Relaxed structures: Pb2SnS3

Films of Pb2SnS3 with (010) faces were cut to different thicknesses. Each has the bulk's composition, and bare surfaces. Indices refer to the conventional cell of the ordered crystal (P21/m). On the cubic axes of the simpler crystal in which Sn and Pb aren't told apart, (010) is of the type {110}. The in-plane lattice was held at the bulk's, and all atoms relaxed.

The (010) surface of Pb2SnS3 (P21/m), 4.2 Å film, relaxed in PBE (Quantum ESPRESSO):
12
Lattice="10.3206 -0.007 0 -0.0193 7.3098 0 0 0 15.1045" pbc="T T F"
Pb 5.208 1.828 6.526
Pb 1.651 6.683 6.51
Sn 8.57 4.299 6.579
S 0.049 1.877 6.859
S 3.365 4.21 6.852
S 6.878 6.685 6.9
S 3.423 0.617 8.205
S 10.252 5.426 8.246
S 6.936 3.092 8.253
Sn 1.732 3.003 8.526
Pb 8.651 0.62 8.595
Pb 5.093 5.474 8.579

The (010) surface of Pb2SnS3 (P21/m), 6.3 Å film, relaxed in PBE (Quantum ESPRESSO):
18
Lattice="10.3206 -0.007 0 -0.0193 7.3098 0 0 0 17.209" pbc="T T F"
Pb 5.3 1.689 6.596
Sn 8.757 4 6.626
Pb 1.806 6.525 6.598
S 6.717 6.902 6.588
S 10.23 2.072 6.666
S 3.21 4.407 6.661
Pb 8.584 0.523 8.604
S 3.405 0.66 8.604
Sn 1.721 3.087 8.604
S 6.939 3.074 8.604
S 10.27 5.403 8.604
Pb 5.166 5.494 8.604
S 10.23 2.072 10.543
S 3.21 4.407 10.548
Pb 5.3 1.689 10.613
Sn 8.757 4 10.583
Pb 1.806 6.525 10.611
S 6.717 6.902 10.621

The (010) surface of Pb2SnS3 (P21/m), 8.4 Å film, relaxed in PBE (Quantum ESPRESSO):
24
Lattice="10.3206 -0.007 0 -0.0193 7.3098 0 0 0 19.3135" pbc="T T F"
Pb 4.968 2.083 6.402
Pb 1.505 6.951 6.415
Sn 8.462 4.504 6.465
S 10.044 2.361 6.819
S 3.043 4.675 6.824
S 6.536 7.174 6.808
S 6.603 3.516 8.101
S 9.951 5.93 8.134
S 3.065 1.116 8.173
Sn 1.501 3.329 8.523
Pb 4.975 5.738 8.541
Pb 8.417 0.917 8.578
Pb 1.885 6.386 10.735
Pb 5.327 1.564 10.772
Sn 8.8 3.974 10.79
S 7.237 6.187 11.14
S 0.35 1.372 11.179
S 3.698 3.787 11.213
S 3.766 0.129 12.505
S 7.258 2.628 12.489
S 0.257 4.942 12.495
Sn 1.84 2.799 12.849
Pb 8.796 0.351 12.898
Pb 5.333 5.22 12.911
